RhCo3N (Pm-3m)

The starting structure is a calculated one from the Alexandria database (agm002164422).

How was it computed?
Structure relaxed by PBEsol in the program VASP. Also run on that structure: the hybrid HSE06 (VASP) and r2SCAN+SOC (VASP). Relaxed separately: the machine-learned potential PET-OMat-S.

Computing times, on virtual CPUs of a shared AMD EPYC server
Method | k-points | One run
PBEsol (VASP) | 10×10×10 | not given
r2SCAN+SOC (VASP) | 10×10×10 | not given
r2SCAN (VASP) | 10×10×10 | not given
SCAN+rVV10 (VASP) | 10×10×10 | not given
HSE06 (VASP) | 8×8×8 | not given
RPA@PBEsol (VASP) | n/a | not given
PET-OMat-S | n/a | under 1 s on 1 CPU
PBEsol+DMFT (w2dynamics) | 18×18×18 | 12 min on 8 CPUs
One run is the wall time to compute the 5-atom cell from scratch, at fixed geometry with those k-points, plus any analysis of its bands, orbitals and charges, which differs between methods. HSE06 (VASP) takes its exact exchange from every second k-point along each axis. The RPA's time for a cell covers about twenty starts of its program, on the primitive cell and several k-meshes, which count as one run. DMFT's k-points and times are for primitive cells, which can have fewer atoms, and one run covers its bands and all the iterations of its loop.

HSE06 tends to make a metal's bands too wide and its moments too large, so a GGA is often nearer to measurement. The density of states is a broadened average over interpolated bands, and can be 20% or more from the value at the Fermi level itself. Bulk RhCo3N was computed with parallel spins. At its relaxed geometry under PBEsol, the lower of two antiparallel starts ends about 85 meV per magnetic atom higher, and no other order was tried.

Where are the atoms?
The crystal is cubic (Pm-3m). Its primitive cell in POSCAR format:
RhCo3N
1.0
3.7293 0 0
0 3.7293 0
0 0 3.7293
N Co Rh
1 3 1
Direct
0.5 0.5 0.5
0 0.5 0.5
0.5 0 0.5
0.5 0.5 0
0 0 0

What is known of its stability?
At 0 K, PET-OMat-S finds no imaginary vibration in a supercell of 40 atoms. The RPA's numerical error is about 5 meV per atom in a crystal with a clear gap and 15 in one without (40 in a magnetic metal), or at times three times that, so it doesn't resolve smaller differences. Its formation energies count from magnetic elements whose own energies can be 0.1 to 0.2 eV per atom off. In RPA@PBEsol (VASP), at the PBEsol geometry and so with some strain energy, this crystal's formation energy from the elements is 0.124 eV/atom.

What does the calculation predict?
Property | Method and value
Formation energy (eV/atom) | PBEsol gives 0.011, PET-OMat-S gives 0.044
Spin moment per atom (μB) | PBEsol gives 1.14, HSE06 gives 1.39, r2SCAN+SOC gives 1.29
Volume per atom (Å³) | PBEsol gives 10.37, PET-OMat-S gives 10.78
Bulk modulus (GPa) | PBEsol gives 243, PET-OMat-S gives 198
Density of states at E_F (states/eV per atom) | PBEsol gives 1.34, HSE06 gives 0.19, r2SCAN+SOC gives 0.91
Shear modulus (GPa) | PBEsol gives 110, PET-OMat-S gives 98
Debye temperature from elasticity (K) | PBEsol gives 521, PET-OMat-S gives 494

It has no band gap in PBEsol, and the states at the Fermi level are mainly Co d and Rh d. It has none in HSE06 either. Dynamical mean-field theory (PBEsol+DMFT in w2dynamics; U = 8.1 eV and J = 0.88 eV on Co d; U = 4.5 eV and J = 0.67 eV on Rh d; a static U of 6 eV on N p) describes the paramagnet at 600 K. Such results depend on U and J, and some true Mott insulators stay metals. The paramagnet is a Fermi liquid. It has a mass enhancement of 2.1 and unscreened d moments of up to 0.7 μB.